Relaxed structures: MoIn4

In MoIn4, every In atom was replaced by Zn or Cd. Each began in the structure of MoIn4, and the atoms and the lattice relaxed within its symmetry.

MoIn4 (Im-3m), relaxed in PBEsol (our DFT code):
{"group": "Im-3m", "cell": {"a": 6.313}, "sites": [["In", "8c", 0.25, 0.25, 0.25], ["Mo", "2a", 0, 0, 0]]}

MoIn4 (Im-3m), relaxed in LDA (GPAW):
{"group": "Im-3m", "cell": {"a": 6.234}, "sites": [["In", "8c", 0.25, 0.25, 0.25], ["Mo", "2a", 0, 0, 0]]}

MoIn4 (Im-3m), relaxed in TM (VASP):
{"group": "Im-3m", "cell": {"a": 6.318}, "sites": [["In", "8c", 0.25, 0.25, 0.25], ["Mo", "2a", 0, 0, 0]]}

MoIn4 (Im-3m), relaxed in HISS (our DFT code):
{"group": "Im-3m", "cell": {"a": 6.32}, "sites": [["In", "8c", 0.25, 0.25, 0.25], ["Mo", "2a", 0, 0, 0]]}

MoIn4 (Im-3m), relaxed in HSE06 (our DFT code):
{"group": "Im-3m", "cell": {"a": 6.348}, "sites": [["In", "8c", 0.25, 0.25, 0.25], ["Mo", "2a", 0, 0, 0]]}

MoIn4 (Im-3m), relaxed in WC (SIESTA):
{"group": "Im-3m", "cell": {"a": 6.344}, "sites": [["In", "8c", 0.25, 0.25, 0.25], ["Mo", "2a", 0, 0, 0]]}

MoZn4 (Im-3m), spin-polarized, unstable to distortion according to a learned potential, relaxed in PBEsol (our DFT code):
{"group": "Im-3m", "cell": {"a": 5.863}, "sites": [["Mo", "2a", 0, 0, 0], ["Zn", "8c", 0.25, 0.25, 0.25]]}

MoZn4 (Im-3m), spin-polarized, unstable to distortion according to a learned potential, relaxed in LDA (GPAW):
{"group": "Im-3m", "cell": {"a": 5.768}, "sites": [["Mo", "2a", 0, 0, 0], ["Zn", "8c", 0.25, 0.25, 0.25]]}

MoZn4 (Im-3m), spin-polarized, unstable to distortion according to a learned potential, relaxed in TM (VASP):
{"group": "Im-3m", "cell": {"a": 5.854}, "sites": [["Mo", "2a", 0, 0, 0], ["Zn", "8c", 0.25, 0.25, 0.25]]}

MoZn4 (Im-3m), spin-polarized, unstable to distortion according to a learned potential, relaxed in HISS (our DFT code) (doubtful):
{"group": "Im-3m", "cell": {"a": 6.097}, "sites": [["Mo", "2a", 0, 0, 0], ["Zn", "8c", 0.25, 0.25, 0.25]]}

MoZn4 (Im-3m), spin-polarized, unstable to distortion according to a learned potential, relaxed in HSE06 (our DFT code) (doubtful):
{"group": "Im-3m", "cell": {"a": 6.086}, "sites": [["Mo", "2a", 0, 0, 0], ["Zn", "8c", 0.25, 0.25, 0.25]]}

MoZn4 (Im-3m), spin-polarized, unstable to distortion according to a learned potential, relaxed in WC (SIESTA):
{"group": "Im-3m", "cell": {"a": 5.812}, "sites": [["Mo", "2a", 0, 0, 0], ["Zn", "8c", 0.25, 0.25, 0.25]]}

MoCd4 (Im-3m), spin-polarized, relaxed in PBEsol (our DFT code):
{"group": "Im-3m", "cell": {"a": 6.364}, "sites": [["Cd", "8c", 0.25, 0.25, 0.25], ["Mo", "2a", 0, 0, 0]]}

MoCd4 (Im-3m), spin-polarized, relaxed in LDA (GPAW):
{"group": "Im-3m", "cell": {"a": 6.25}, "sites": [["Cd", "8c", 0.25, 0.25, 0.25], ["Mo", "2a", 0, 0, 0]]}

MoCd4 (Im-3m), spin-polarized, relaxed in TM (VASP):
{"group": "Im-3m", "cell": {"a": 6.381}, "sites": [["Cd", "8c", 0.25, 0.25, 0.25], ["Mo", "2a", 0, 0, 0]]}

MoCd4 (Im-3m), spin-polarized, relaxed in HISS (our DFT code):
{"group": "Im-3m", "cell": {"a": 6.584}, "sites": [["Cd", "8c", 0.25, 0.25, 0.25], ["Mo", "2a", 0, 0, 0]]}

MoCd4 (Im-3m), spin-polarized, relaxed in HSE06 (our DFT code):
{"group": "Im-3m", "cell": {"a": 6.583}, "sites": [["Cd", "8c", 0.25, 0.25, 0.25], ["Mo", "2a", 0, 0, 0]]}

MoCd4 (Im-3m), spin-polarized, relaxed in WC (SIESTA):
{"group": "Im-3m", "cell": {"a": 6.356}, "sites": [["Cd", "8c", 0.25, 0.25, 0.25], ["Mo", "2a", 0, 0, 0]]}

MoCd4 (Im-3m), held on the lattice of MoIn4, spin-polarized, relaxed in r2SCAN (our DFT code):
{"group": "Im-3m", "cell": {"a": 6.358}, "sites": [["Cd", "8c", 0.25, 0.25, 0.25], ["Mo", "2a", 0, 0, 0]]}

MoCd4 (Im-3m), held on the lattice of MoIn4, spin-polarized, relaxed in PBEsol (our DFT code):
{"group": "Im-3m", "cell": {"a": 6.313}, "sites": [["Cd", "8c", 0.25, 0.25, 0.25], ["Mo", "2a", 0, 0, 0]]}

MoCd4 (Im-3m), held on the lattice of MoIn4, spin-polarized, relaxed in LDA (GPAW):
{"group": "Im-3m", "cell": {"a": 6.235}, "sites": [["Cd", "8c", 0.25, 0.25, 0.25], ["Mo", "2a", 0, 0, 0]]}

MoCd4 (Im-3m), held on the lattice of MoIn4, spin-polarized, relaxed in TM (VASP):
{"group": "Im-3m", "cell": {"a": 6.318}, "sites": [["Cd", "8c", 0.25, 0.25, 0.25], ["Mo", "2a", 0, 0, 0]]}

MoCd4 (Im-3m), held on the lattice of MoIn4, spin-polarized, relaxed in HISS (our DFT code) (doubtful):
{"group": "Im-3m", "cell": {"a": 6.32}, "sites": [["Cd", "8c", 0.25, 0.25, 0.25], ["Mo", "2a", 0, 0, 0]]}

MoCd4 (Im-3m), held on the lattice of MoIn4, spin-polarized, relaxed in HSE06 (our DFT code) (doubtful):
{"group": "Im-3m", "cell": {"a": 6.348}, "sites": [["Cd", "8c", 0.25, 0.25, 0.25], ["Mo", "2a", 0, 0, 0]]}

MoCd4 (Im-3m), held on the lattice of MoIn4, spin-polarized, relaxed in WC (SIESTA):
{"group": "Im-3m", "cell": {"a": 6.344}, "sites": [["Cd", "8c", 0.25, 0.25, 0.25], ["Mo", "2a", 0, 0, 0]]}
